Cubic ThSn from first principles

This crystal was built from ThSb (Pm-3m) by replacing Sb by Sn.

The geometry is from r2SCAN (our DFT code, 500 eV cutoff) under symmetry constraints. Values from PBEsol (VASP), PBEsol+SOC (our DFT code) and the machine-learned potential PET-OMat-S follow a separate relaxation.

Computing times, on virtual CPUs of a shared Intel Xeon (Granite Rapids) server
Method | k-points | One run
r2SCAN (our DFT code) | 10×10×10 | 14 s on 1 CPU
r2SCAN (VASP) | 10×10×10 | not given
PBEsol (VASP) | 10×10×10 | not given
PBEsol+SOC (our DFT code) | 10×10×10 | 29 s on 1 CPU
r2SCAN+D3(BJ)-ATM (our DFT code) | 10×10×10 | 7.4 s on 1 CPU
PET-OMat-S | n/a | under 1 s on 1 CPU
One run is the wall time to compute the 2-atom cell from scratch, at fixed geometry with those k-points, plus any analysis of its bands, orbitals and charges, which differs between methods.

A machine-learned potential finds that this structure, once disturbed, distorts and gains at least 88 meV per atom. The Fermi velocity is from interpolated bands, which at times puts it 10 to 20% too low. The density of states is a broadened average over interpolated bands, and can be 20% or more from the value at the Fermi level itself.

The crystal is cubic (Pm-3m). Its primitive cell in POSCAR format:
ThSn
1.0
3.8796 0 0
0 3.8796 0
0 0 3.8796
Sn Th
1 1
Direct
0 0 0
0.5 0.5 0.5

Property | Method and value
Formation energy (eV/atom) | r2SCAN gives −0.428, PBEsol gives −0.460, PBEsol+SOC gives −0.464, PET-OMat-S gives −0.421
Volume per atom (Å³) | r2SCAN gives 29.20, PBEsol gives 28.00, PBEsol+SOC gives 27.92, PET-OMat-S gives 29.18
Density of states at E_F (states/eV per atom) | r2SCAN gives 1.62, PBEsol gives 1.65, PBEsol+SOC gives 1.52
Highest phonon at Γ (cm⁻¹) | r2SCAN gives 102, PBEsol gives 117, PBEsol+SOC gives 118, PET-OMat-S gives 110
Mean Fermi velocity (10⁵ m/s) | r2SCAN gives 3.6, PBEsol gives 3.6, PBEsol+SOC gives 3.1

It has no band gap in r2SCAN, and the states at the Fermi level are mainly Th d and Sn p.

At 0 K, r2SCAN finds no imaginary vibration at the zone centre, though PBEsol finds it unstable against strain.